Relaxed structures: Ga2S2Te

In Ga2S2Te, a fraction x of the Te atoms was replaced by Se. Every composition used one cell of 10 atoms with 2 of these sites, and the atoms and the lattice relaxed.

Ga2S2Te (I41md), relaxed in vdW-DF3-opt1 (Quantum ESPRESSO):
{"group": "I4_1md", "cell": {"a": 7.067, "c": 10.088}, "sites": [["Ga", "8b", 0, 0.2231, 0.7499], ["S", "8b", 0, 0.2556, 0.9765], ["Te", "4a", 0, 0, 0.3356]]}

Ga4S4TeSe (Imm2), relaxed in PBEsol (our DFT code):
{"group": "Imm2", "cell": {"a": 6.875, "b": 7.048, "c": 10.251}, "sites": [["Ga", "4c", 0.2281, 0.5, 0.7505], ["Ga", "4d", 0, 0.2239, 0.0019], ["S", "4c", 0.2486, 0, 0.0278], ["S", "4d", 0, 0.2568, 0.7796], ["Se", "2a", 0, 0, 0.3906], ["Te", "2b", 0, 0.5, 0.163]]}

Ga4S4TeSe (Imm2), relaxed in vdW-DF3-opt1 (Quantum ESPRESSO):
{"group": "Imm2", "cell": {"a": 6.871, "b": 7.05, "c": 10.209}, "sites": [["Ga", "4c", 0.2287, 0.5, 0.751], ["Ga", "4d", 0, 0.2244, 0.0019], ["S", "4c", 0.2497, 0, 0.0268], ["S", "4d", 0, 0.2557, 0.7782], ["Se", "2a", 0, 0, 0.3927], ["Te", "2b", 0, 0.5, 0.1647]]}

Ga4S4TeSe (Imm2), relaxed in LDA (CP2K):
{"group": "Imm2", "cell": {"a": 6.805, "b": 6.972, "c": 10.085}, "sites": [["Ga", "4c", 0.2282, 0.5, 0.7508], ["Ga", "4d", 0, 0.2241, 0.0017], ["S", "4c", 0.2499, 0, 0.026], ["S", "4d", 0, 0.2551, 0.7775], ["Se", "2a", 0, 0, 0.3945], ["Te", "2b", 0, 0.5, 0.1667]]}
